Computed properties of WV2O6 (C2)

This crystal was derived from WTi2O6 (C2; itself made from TiO2 by substitution) by replacing Ti by V.

Our DFT code relaxed the cell in PBEsol, with our DFT code's soft PAW datasets, plane waves to 420 eV, Gaussian smearing of 0.1 eV. That geometry also served for r2SCAN (GPAW).

Computing times, on virtual CPUs of a shared AMD EPYC server
Method | k-points | One run
PBEsol (our DFT code) | 7×7×5 | 2.1 min on 1 CPU
r2SCAN (GPAW) | 7×7×5 | not given
HSE06 (our DFT code) | 7×7×5 | 3.2 min on 8 CPUs
PBEsol+DMFT (w2dynamics) | 8×8×6 | not given
One run is the wall time to compute the 9-atom cell from scratch, at fixed geometry with those k-points, plus any analysis of its bands, orbitals and charges, which differs between methods. DMFT's k-points and times are for primitive cells, which can have fewer atoms, and one run covers its bands and all the iterations of its loop.

The relaxed crystal lies within 0.1 Å of the higher symmetry C222. In a test of crystals so near a higher symmetry, about one in twenty had stopped over 1 meV per atom short of its minimum. PBEsol often misses the gap of magnetic compounds like this one. The density of states is a broadened average over interpolated bands, and can be 20% or more from the value at the Fermi level itself. Bulk WV2O6 was computed with parallel spins. At its relaxed geometry under PBEsol, the lower of two antiparallel starts ends about 20 meV per magnetic atom lower, so the moment, gap and stability given are not the ground state's.

Method | Formation energy (eV/atom) | Spin moment per atom (μB) | Volume per atom (Å³) | Density of states at E_F (states/eV per atom)
PBEsol | −2.058 | 0.44 | 19.96 | 0.41
r2SCAN | n/a | 0.44 | n/a | 0.17

It has no band gap in PBEsol, and the states at the Fermi level are mainly V d. The machine-learned potential MACE-MPA-0 has no result, as it relaxes the crystal to another structure. Dynamical mean-field theory (PBEsol+DMFT in w2dynamics; U = 5.8 eV and J = 0.64 eV on V d; a static U of 8 eV on O p) describes the paramagnet at 600 K. Such results depend on U and J, and a gap is typically 0.6 eV off. The paramagnet is an insulator, whose states are 77% V d just below the gap and 41% just above. It has a gap of about 0.6 eV and unscreened d moments of up to 1.8 μB.

A sample of this composition has been made, with a cell that fits P42/mnm (Tetsi, 2017).

The crystal is monoclinic (C2). Its primitive cell in extended XYZ format, in Å:
9
Lattice="4.9072 -2.8408 -0.0093 4.9072 2.8408 -0.0093 -0.0087 0 6.4442" pbc="T T T"
O 5.951 -1.021 1.036
O 2.082 -0.024 3.193
O 5.947 1.047 5.393
O 3.855 -1.021 5.39
O 7.724 -0.024 3.232
O 3.859 1.047 1.032
V 7.355 1.413 4.196
V 2.45 1.413 2.23
W 4.907 0.013 -0.009